Relaxed structures: InGaAl2N4

One point defect at a time was put into InGaAl2N4: N vacancy (site 1 of 8); N vacancy (site 3 of 8); Al vacancy (site 3 of 4). The perfect cell has 32 atoms. Its lattice was held, and the atoms relaxed.

InGaAl2N4 (Pm), relaxed in r2SCAN:
{"group": "Pm", "cell": {"a": 5.239, "b": 3.213, "c": 11.219, "beta": 90.06}, "sites": [["Al", "1a", 0.0039, 0, 0.171], ["Al", "1a", 0.4982, 0, 0.3398], ["Al", "1b", 0.5061, 0.5, 0.5769], ["Al", "1b", 0.9986, 0.5, 0.9225], ["Ga", "1a", 0.5004, 0, 0.8292], ["Ga", "1b", 0.0005, 0.5, 0.4083], ["In", "1a", 0.0032, 0, 0.668], ["In", "1b", 0.501, 0.5, 0.085], ["N", "1a", 0.359, 0, 0.1868], ["N", "1a", 0.4148, 0, 0.6591], ["N", "1a", 0.8652, 0, 0.3269], ["N", "1a", 0.8726, 0, 0.8514], ["N", "1b", 0.3591, 0.5, 0.9038], ["N", "1b", 0.3812, 0.5, 0.4179], ["N", "1b", 0.8614, 0.5, 0.5668], ["N", "1b", 0.9146, 0.5, 0.0869]]}

InGaAl2N4 (Pm), relaxed in PBEsol:
{"group": "Pm", "cell": {"a": 5.24, "b": 3.215, "c": 11.214, "beta": 90.06}, "sites": [["Al", "1a", 0.0032, 0, 0.1707], ["Al", "1a", 0.4985, 0, 0.3399], ["Al", "1b", 0.5054, 0.5, 0.5772], ["Al", "1b", 0.9986, 0.5, 0.9221], ["Ga", "1a", 0.5007, 0, 0.8293], ["Ga", "1b", 0.0009, 0.5, 0.4083], ["In", "1a", 0.0035, 0, 0.668], ["In", "1b", 0.5013, 0.5, 0.0849], ["N", "1a", 0.3593, 0, 0.1863], ["N", "1a", 0.414, 0, 0.6595], ["N", "1a", 0.8657, 0, 0.3273], ["N", "1a", 0.8728, 0, 0.8509], ["N", "1b", 0.36, 0.5, 0.904], ["N", "1b", 0.3807, 0.5, 0.4179], ["N", "1b", 0.8617, 0.5, 0.567], ["N", "1b", 0.9136, 0.5, 0.0868]]}

A neutral N vacancy (site 1 of 8) in InGaAl2N4 (Pm), 32-atom cell, spin-polarized, relaxed in r2SCAN:
31
Lattice="-5.239 3.2133 0.0026 5.239 3.2133 -0.0026 0.0056 -3.2133 -11.2186" pbc="T T T"
Al 0.025 -1.607 -10.358
Al 0.073 1.607 -10.292
N -1.834 -1.607 -10.129
N -1.81 1.607 -10.135
N 0.717 -0.01 -9.558
N 0.717 3.223 -9.558
Ga -2.57 -0.011 -9.309
Ga 2.669 0.011 -9.311
In -0.004 -0.011 -7.501
In -0.004 3.225 -7.501
N -2.163 0.003 -7.388
N 3.076 -0.003 -7.391
Al -2.647 1.607 -6.474
Al 2.596 1.607 -6.475
N 0.733 1.607 -6.373
N -4.509 1.607 -6.34
N -2.002 1.607 -4.689
N 3.232 1.607 -4.68
Ga -0.014 1.607 -4.615
Ga -0.019 4.82 -4.574
Al -2.617 3.208 -3.804
Al 2.622 3.219 -3.807
N 0.696 0.006 -3.673
N 0.696 3.207 -3.673
N -1.908 3.164 -2.078
N 3.331 3.262 -2.08
Al -0.067 0.096 -1.959
Al -0.067 3.117 -1.959
N 0.493 1.607 -0.973
In -2.895 1.607 -0.917
In 2.673 1.607 -0.95

A neutral N vacancy (site 1 of 8) in InGaAl2N4 (Pm), 32-atom cell, spin-polarized, relaxed in PBEsol:
31
Lattice="-5.2403 3.2153 0.0028 5.2403 3.2153 -0.0028 0.0061 -3.2153 -11.2145" pbc="T T T"
Al -0.001 -1.608 -10.357
Al 0.029 1.608 -10.288
N -1.882 -1.608 -10.161
N -1.85 1.608 -10.122
N 0.687 -0.008 -9.551
N 0.687 3.224 -9.551
Ga -2.599 -0.013 -9.31
Ga 2.641 0.013 -9.312
In -0.013 -0.009 -7.491
In -0.013 3.225 -7.491
N -2.165 -0.001 -7.396
N 3.075 0.001 -7.398
Al -2.643 1.608 -6.476
Al 2.599 1.608 -6.475
N 0.731 1.608 -6.369
N -4.509 1.608 -6.34
N -1.988 1.608 -4.69
N 3.249 1.608 -4.683
Ga -0.005 1.608 -4.602
Ga -0.007 4.823 -4.567
Al -2.599 3.212 -3.802
Al 2.642 3.219 -3.805
N 0.714 0.005 -3.67
N 0.714 3.21 -3.67
N -1.877 3.181 -2.071
N 3.363 3.249 -2.074
Al -0.03 0.087 -1.936
Al -0.03 3.129 -1.936
In -2.888 1.608 -0.956
N 0.514 1.608 -0.96
In 2.678 1.608 -0.947

A neutral N vacancy (site 3 of 8) in InGaAl2N4 (Pm), 32-atom cell, relaxed in r2SCAN:
31
Lattice="-5.239 3.2133 0.0026 5.239 3.2133 -0.0026 0.0056 -3.2133 -11.2186" pbc="T T T"
Al 0.005 -1.601 -10.346
Al 0.005 1.601 -10.346
N -1.882 -1.608 -10.145
N -1.882 1.608 -10.145
N 0.668 3.213 -9.565
N 0.664 0 -9.548
Ga -2.621 0 -9.306
Ga 2.611 0 -9.306
In -0.019 0 -7.464
In -0.023 3.213 -7.495
N -2.178 0 -7.398
N 3.053 0 -7.398
Al -2.658 1.603 -6.48
Al 2.581 1.61 -6.482
N -4.517 1.594 -6.33
N 0.722 1.62 -6.333
N -1.995 1.614 -4.7
N 3.243 1.599 -4.703
Ga 0.054 1.672 -4.516
Ga 0.054 4.754 -4.516
Al 2.79 3.213 -3.857
Al -2.615 3.213 -3.82
N 0.708 0 -3.658
N -1.893 3.213 -2.108
N 3.337 3.213 -2.103
Al -0.025 0 -1.927
Al -0.051 3.213 -1.944
In -2.639 1.611 -0.951
N 0.434 1.617 -0.991
In 2.6 1.603 -0.954
N 0.434 4.81 -0.991

A neutral N vacancy (site 3 of 8) in InGaAl2N4 (Pm), 32-atom cell, relaxed in PBEsol:
31
Lattice="-5.2403 3.2153 0.0028 5.2403 3.2153 -0.0028 0.0061 -3.2153 -11.2145" pbc="T T T"
Al 0.01 -1.602 -10.339
Al 0.01 1.602 -10.339
N -1.881 -1.61 -10.141
N -1.881 1.61 -10.141
N 0.675 3.215 -9.558
N 0.67 0 -9.542
Ga -2.617 0 -9.304
Ga 2.616 0 -9.305
In -0.017 0 -7.465
In -0.023 3.215 -7.498
N -2.171 0 -7.398
N 3.058 0 -7.398
Al -2.654 1.603 -6.482
Al 2.587 1.612 -6.485
N -4.518 1.592 -6.328
N 0.722 1.623 -6.331
N -1.992 1.617 -4.696
N 3.248 1.598 -4.699
Ga 0.04 1.672 -4.525
Ga 0.04 4.759 -4.525
Al 2.771 3.215 -3.852
Al -2.62 3.215 -3.818
N 0.7 0 -3.665
N -1.895 3.215 -2.102
N 3.332 3.215 -2.095
Al -0.026 0 -1.922
Al -0.046 3.215 -1.934
N 0.438 1.617 -0.991
N 0.438 4.814 -0.991
In -2.64 1.613 -0.945
In 2.6 1.603 -0.948

A neutral Al vacancy (site 3 of 4) in InGaAl2N4 (Pm), 32-atom cell, spin-polarized, relaxed in r2SCAN (doubtful: the cell, or its vacuum, may be too small for this result):
31
Lattice="-5.239 3.2133 0.0026 5.239 3.2133 -0.0026 0.0056 -3.2133 -11.2186" pbc="T T T"
N -1.873 -1.607 -10.359
Al 0.012 -1.607 -10.38
Al 0.012 1.607 -10.312
N -1.87 1.607 -10.034
N 0.686 -0.004 -9.557
N 0.686 3.217 -9.557
Ga -2.608 -0.088 -9.4
Ga 2.631 0.088 -9.403
N -1.982 -0.785 -7.699
N 3.257 0.785 -7.701
In 0.074 -0.088 -7.459
In 0.074 3.301 -7.459
N -4.349 1.607 -6.283
N 0.584 1.607 -6.326
Al 2.424 1.607 -6.287
N 3.207 1.607 -4.636
Ga 0.042 4.82 -4.602
Ga -0.057 1.607 -4.522
N -1.988 1.607 -4.391
Al 2.571 3.176 -3.767
Al -2.668 3.25 -3.764
N 0.674 0.005 -3.638
N 0.674 3.209 -3.638
N -1.902 3.244 -2.077
N 3.337 3.183 -2.079
Al -0.051 0.003 -1.9
Al -0.051 3.21 -1.9
In -2.704 1.607 -1.058
N 0.467 1.607 -0.986
N 0.388 4.82 -0.957
In 2.619 1.607 -0.89

A neutral Al vacancy (site 3 of 4) in InGaAl2N4 (Pm), 32-atom cell, spin-polarized, relaxed in PBEsol (doubtful: the cell, or its vacuum, may be too small for this result):
31
Lattice="-5.2403 3.2153 0.0028 5.2403 3.2153 -0.0028 0.0061 -3.2153 -11.2145" pbc="T T T"
N -1.871 -1.608 -10.359
Al 0.018 -1.608 -10.37
Al 0.019 1.608 -10.307
N -1.866 1.608 -10.028
N 0.694 -0.004 -9.546
N 0.694 3.22 -9.546
Ga -2.601 -0.089 -9.399
Ga 2.64 0.089 -9.402
N -1.965 -0.807 -7.704
N 3.275 0.807 -7.707
In 0.072 -0.078 -7.46
In 0.072 3.293 -7.46
N -4.376 1.608 -6.274
N 0.583 1.608 -6.324
Al 2.428 1.608 -6.273
N 3.218 1.608 -4.624
Ga 0.028 4.823 -4.575
Ga -0.094 1.608 -4.521
N -2.015 1.608 -4.43
Al -2.668 3.236 -3.77
Al 2.572 3.194 -3.772
N 0.667 0.009 -3.642
N 0.667 3.206 -3.642
N -1.904 3.249 -2.07
N 3.336 3.182 -2.073
Al -0.047 0.005 -1.896
Al -0.047 3.21 -1.896
In -2.701 1.608 -1.063
N 0.475 1.608 -0.981
N 0.396 4.823 -0.956
In 2.621 1.608 -0.889
